Computed properties of La2SnGe2 (P4/mbm)

The starting structure is a calculated one from the Open Quantum Materials Database.

Method
VASP relaxed the cell in r2SCAN, with PBE PAW potentials (Ge_d, Sn_d, La), a 500 eV cutoff, Gaussian smearing of 0.1 eV. That geometry also served for the hybrid HSE06 (VASP). A copy was also relaxed with PBEsol (VASP).

Computing times, on virtual CPUs of a shared Intel Xeon server
Method | k-points | One run
r2SCAN (VASP) | 4×4×7 | 16 min on 8 CPUs
PBEsol (VASP) | 4×4×7 | 3 min on 4 CPUs
revTPSS (VASP) | 4×4×7 | 9.5 min on 1 CPU
MS-PBEl (VASP) | 4×4×7 | 2.6 min on 6 CPUs
HSE06 (VASP) | 4×4×8 | 28 min on 16 CPUs
One run is the wall time to compute the 10-atom cell from scratch, at fixed geometry with those k-points, plus any analysis of its bands, orbitals and charges, which differs between methods. HSE06 (VASP) takes its exact exchange from every second k-point along each axis.

HSE06 tends to make a metal's bands too wide and its moments too large, so a GGA is often nearer to measurement. The density of states is a broadened average over interpolated bands, and can be 20% or more from the value at the Fermi level itself. The k-mesh alone can make changes of about 3% in the density of states, so its trend here is hardly resolved.

Structure
The crystal is tetragonal (P4/mbm). Its primitive cell in fractional coordinates:
a, b, c = 7.674, 7.674, 4.494 Å; α, β, γ = 90°, 90°, 90°
Ge 0.3834 0.8834 0.5
Ge 0.6166 0.1166 0.5
Ge 0.1166 0.3834 0.5
Ge 0.8834 0.6166 0.5
Sn 0 0 0.5
Sn 0.5 0.5 0.5
La 0.1813 0.6813 0
La 0.8187 0.3187 0
La 0.3187 0.1813 0
La 0.6813 0.8187 0

Stability
At 0 K, the machine-learned potential PET-MAD-S 1.6 finds no imaginary vibration in a supercell of 20 atoms.

Properties
Property | Method and value
Formation energy (eV/atom) | r2SCAN gives −0.875, PBEsol gives −0.846
Volume per atom (Å³) | r2SCAN gives 26.46, PBEsol gives 25.38
Density of states within 0.4 eV of E_F (states/eV per atom) | r2SCAN gives 0.44, HSE06 gives 0.33, PBEsol gives 0.46

It has no band gap in r2SCAN. It has none in HSE06 either. r2SCAN in the program GPAW has no result, as it didn't converge within the allowed steps. PBEsol in the program GPAW has no result, as it didn't converge within the allowed steps.